Computed properties of MnCu14Ge (P4/mmm)

MnCu14Ge was built from MnNi14Sn (P4/mmm) by replacing Ni by Cu, then replacing Sn by Ge.

Method
The geometry is from r2SCAN (our DFT code, 500 eV cutoff) under symmetry constraints. Values from the hybrid HSE06 (our DFT code) and PBEsol (our DFT code) follow a separate relaxation.

Computing times, on virtual CPUs of a shared AMD EPYC server
Method | k-points | One run
r2SCAN (our DFT code) | 6×6×4 | 1.7 min on 2 CPUs
PBEsol (our DFT code) | 6×6×4 | 1.9 min on 1 CPU
r2SCAN (our DFT code, second run) | 6×6×4 | 55 s on 2 CPUs
mTASK (VASP) | 6×6×4 | not given
HSE06 (our DFT code) | 6×6×4 | 74 s on 16 CPUs
PBEsol+DMFT (w2dynamics) | 8×8×6 | not given
One run is the wall time to compute the 16-atom cell from scratch, at fixed geometry with those k-points, plus any analysis of its bands, orbitals and charges, which differs between methods. DMFT's k-points and times are for primitive cells, which can have fewer atoms, and one run covers its bands and all the iterations of its loop.

r2SCAN tends to overstate a metal's moments. The formation energy's elemental references include antiferromagnetic fcc Mn. HSE06 tends to make a metal's bands too wide and its moments too large, so a GGA is often nearer to measurement. The spins were started parallel, and another order may lie lower. The k-mesh alone can make changes of about 3% in the density of states, so its trend here is hardly resolved.

Structure
data_MnCu14Ge
_symmetry_space_group_name_H-M 'P4/mmm'
_symmetry_Int_Tables_number 123
_cell_length_a 5.144
_cell_length_b 5.144
_cell_length_c 7.19
_cell_angle_alpha 90
_cell_angle_beta 90
_cell_angle_gamma 90
loop_
_atom_site_label
_atom_site_fract_x
_atom_site_fract_y
_atom_site_fract_z
Mn1 0 0 0
Cu1 0 0 0.5
Cu2 0.5 0.5 0.5
Cu3 0 0.5 0.5
Cu4 0 0.5 0
Cu5 0.2502 0.2502 0.2561
Ge1 0.5 0.5 0

Properties
Property | Method and value
Formation energy (eV/atom) | r2SCAN gives 0.011, HSE06 gives −0.006, PBEsol gives 0.034
Spin moment per atom (μB) | r2SCAN gives 0.27, HSE06 gives 0.28, PBEsol gives 0.25
Volume per atom (Å³) | r2SCAN gives 11.89, HSE06 gives 12.45, PBEsol gives 11.69
Bulk modulus (GPa) | r2SCAN gives 151, PBEsol gives 158

It has no band gap in r2SCAN. It has none in HSE06 either. Dynamical mean-field theory (PBEsol+DMFT in w2dynamics; U = 6 eV and J = 0.76 eV on Mn d) describes the paramagnet at 600 K. Such results depend on U and J. The paramagnet is a metal whose carriers scatter strongly off the large moments of Mn, so no mass enhancement is given. It has unscreened d moments of up to 3.6 μB.

Stability
At 0 K, PBEsol finds no imaginary vibration at the zone centre.